Relaxed structures: HfTe

Shear strain was applied to HfTe between [110] and [001]. The strain is the decrease of the right angle between them, in hundredths of a radian. Only the atoms relaxed in the strained cells.

HfTe (I41md), relaxed in LDA+SOC (our DFT code):
{"group": "I4_1md", "cell": {"a": 3.728, "c": 12.792}, "sites": [["Hf", "4a", 0, 0, 0.7503], ["Te", "4a", 0, 0, 0.3331]]}

HfTe (I41md), relaxed in r2SCAN+SOC (our DFT code):
{"group": "I4_1md", "cell": {"a": 3.789, "c": 13.075}, "sites": [["Hf", "4a", 0, 0, 0.7501], ["Te", "4a", 0, 0, 0.3333]]}

HfTe (I41md), relaxed in TM (VASP):
{"group": "I4_1md", "cell": {"a": 3.763, "c": 12.832}, "sites": [["Hf", "4a", 0, 0, 0.7504], ["Te", "4a", 0, 0, 0.333]]}

HfTe (I41md), relaxed in HSE12s (our DFT code):
{"group": "I4_1md", "cell": {"a": 3.784, "c": 13.005}, "sites": [["Hf", "4a", 0, 0, 0.7502], ["Te", "4a", 0, 0, 0.3332]]}

HfTe (I41md), relaxed in rev-vdW-DF2 (CP2K):
{"group": "I4_1md", "cell": {"a": 3.811, "c": 13.101}, "sites": [["Hf", "4a", 0, 0, 0.7502], ["Te", "4a", 0, 0, 0.3332]]}

HfTe (I41md), +2.25% shear strain between [110] and [001], relaxed in r2SCAN (our DFT code):
{"group": "Cc", "cell": {"a": 5.359, "b": 5.358, "c": 7.02, "beta": 111.14}, "sites": [["Hf", "4a", 0.1265, 0.1206, 0.5001], ["Te", "4a", 0.2069, 0.3782, 0.1667]]}

HfTe (I41md), +2.25% shear strain between [110] and [001], relaxed in PBEsol (VASP):
{"group": "Cc", "cell": {"a": 5.317, "b": 5.317, "c": 6.908, "beta": 111.34}, "sites": [["Hf", "4a", 0.1268, 0.1205, 0.5006], ["Te", "4a", 0.2066, 0.3786, 0.1662]]}

HfTe (I41md), +2.25% shear strain between [110] and [001], relaxed in r2SCAN+SOC (our DFT code):
{"group": "Cc", "cell": {"a": 5.359, "b": 5.359, "c": 7.01, "beta": 111.18}, "sites": [["Hf", "4a", 0.1264, 0.1209, 0.5002], ["Te", "4a", 0.207, 0.3781, 0.1666]]}

HfTe (I41md), +2.25% shear strain between [110] and [001], relaxed in TM (VASP):
{"group": "Cc", "cell": {"a": 5.323, "b": 5.323, "c": 6.89, "beta": 111.43}, "sites": [["Hf", "4a", 0.1269, 0.1205, 0.5008], ["Te", "4a", 0.2065, 0.3787, 0.166]]}

HfTe (I41md), +2.25% shear strain between [110] and [001], relaxed in HSE12s (our DFT code):
{"group": "Cc", "cell": {"a": 5.351, "b": 5.351, "c": 6.977, "beta": 111.26}, "sites": [["Hf", "4a", 0.1266, 0.1207, 0.5004], ["Te", "4a", 0.2068, 0.3783, 0.1664]]}

HfTe (I41md), +2.25% shear strain between [110] and [001], relaxed in HSE06 (VASP):
{"group": "Cc", "cell": {"a": 5.33, "b": 5.33, "c": 6.949, "beta": 111.26}, "sites": [["Hf", "4a", 0.1266, 0.1207, 0.5004], ["Te", "4a", 0.2068, 0.3783, 0.1664]]}

HfTe (I41md), +4.5% shear strain between [110] and [001], relaxed in r2SCAN (our DFT code):
{"group": "Cc", "cell": {"a": 5.36, "b": 5.358, "c": 6.965, "beta": 110.03}, "sites": [["Hf", "4a", 0.1277, 0.1168, 0.5], ["Te", "4a", 0.2057, 0.3813, 0.1668]]}

HfTe (I41md), +4.5% shear strain between [110] and [001], relaxed in PBEsol (VASP):
{"group": "Cc", "cell": {"a": 5.318, "b": 5.317, "c": 6.853, "beta": 110.23}, "sites": [["Hf", "4a", 0.1281, 0.1164, 0.5005], ["Te", "4a", 0.2053, 0.382, 0.1663]]}

HfTe (I41md), +4.5% shear strain between [110] and [001], relaxed in r2SCAN+SOC (our DFT code):
{"group": "Cc", "cell": {"a": 5.36, "b": 5.359, "c": 6.955, "beta": 110.07}, "sites": [["Hf", "4a", 0.1277, 0.1169, 0.5001], ["Te", "4a", 0.2057, 0.3813, 0.1667]]}

HfTe (I41md), +4.5% shear strain between [110] and [001], relaxed in TM (VASP):
{"group": "Cc", "cell": {"a": 5.324, "b": 5.323, "c": 6.835, "beta": 110.32}, "sites": [["Hf", "4a", 0.1282, 0.1163, 0.5007], ["Te", "4a", 0.2052, 0.3822, 0.1661]]}

HfTe (I41md), +4.5% shear strain between [110] and [001], relaxed in HSE12s (our DFT code):
{"group": "Cc", "cell": {"a": 5.352, "b": 5.351, "c": 6.922, "beta": 110.14}, "sites": [["Hf", "4a", 0.1278, 0.1168, 0.5003], ["Te", "4a", 0.2056, 0.3814, 0.1665]]}

HfTe (I41md), +4.5% shear strain between [110] and [001], relaxed in HSE06 (VASP):
{"group": "Cc", "cell": {"a": 5.331, "b": 5.33, "c": 6.894, "beta": 110.14}, "sites": [["Hf", "4a", 0.1278, 0.1168, 0.5003], ["Te", "4a", 0.2056, 0.3814, 0.1665]]}

HfTe (I41md), +6.75% shear strain between [110] and [001], relaxed in r2SCAN (our DFT code):
{"group": "Cc", "cell": {"a": 5.361, "b": 5.358, "c": 6.91, "beta": 108.9}, "sites": [["Hf", "4a", 0.1289, 0.113, 0.4999], ["Te", "4a", 0.2045, 0.3844, 0.1669]]}

HfTe (I41md), +6.75% shear strain between [110] and [001], relaxed in PBEsol (VASP):
{"group": "Cc", "cell": {"a": 5.32, "b": 5.317, "c": 6.799, "beta": 109.11}, "sites": [["Hf", "4a", 0.1293, 0.1125, 0.5003], ["Te", "4a", 0.2041, 0.3854, 0.1665]]}

HfTe (I41md), +6.75% shear strain between [110] and [001], relaxed in LDA+SOC (our DFT code):
{"group": "Cc", "cell": {"a": 5.275, "b": 5.272, "c": 6.755, "beta": 109.06}, "sites": [["Hf", "4a", 0.1293, 0.1126, 0.5002], ["Te", "4a", 0.2041, 0.3854, 0.1666]]}

HfTe (I41md), +6.75% shear strain between [110] and [001], relaxed in r2SCAN+SOC (our DFT code):
{"group": "Cc", "cell": {"a": 5.362, "b": 5.359, "c": 6.9, "beta": 108.94}, "sites": [["Hf", "4a", 0.1289, 0.113, 0.4999], ["Te", "4a", 0.2045, 0.3843, 0.1669]]}

HfTe (I41md), +6.75% shear strain between [110] and [001], relaxed in TM (VASP):
{"group": "Cc", "cell": {"a": 5.326, "b": 5.323, "c": 6.781, "beta": 109.2}, "sites": [["Hf", "4a", 0.1295, 0.1123, 0.5005], ["Te", "4a", 0.2039, 0.3857, 0.1663]]}

HfTe (I41md), +6.75% shear strain between [110] and [001], relaxed in HSE12s (our DFT code):
{"group": "Cc", "cell": {"a": 5.354, "b": 5.351, "c": 6.867, "beta": 109.02}, "sites": [["Hf", "4a", 0.129, 0.113, 0.5001], ["Te", "4a", 0.2044, 0.3845, 0.1667]]}

HfTe (I41md), +6.75% shear strain between [110] and [001], relaxed in HSE06 (VASP):
{"group": "Cc", "cell": {"a": 5.333, "b": 5.33, "c": 6.84, "beta": 109.02}, "sites": [["Hf", "4a", 0.129, 0.113, 0.5002], ["Te", "4a", 0.2044, 0.3845, 0.1666]]}

HfTe (I41md), +6.75% shear strain between [110] and [001], relaxed in rev-vdW-DF2 (CP2K):
{"group": "Cc", "cell": {"a": 5.393, "b": 5.39, "c": 6.917, "beta": 109.02}, "sites": [["Hf", "4a", 0.1291, 0.1126, 0.5001], ["Te", "4a", 0.2043, 0.3847, 0.1667]]}
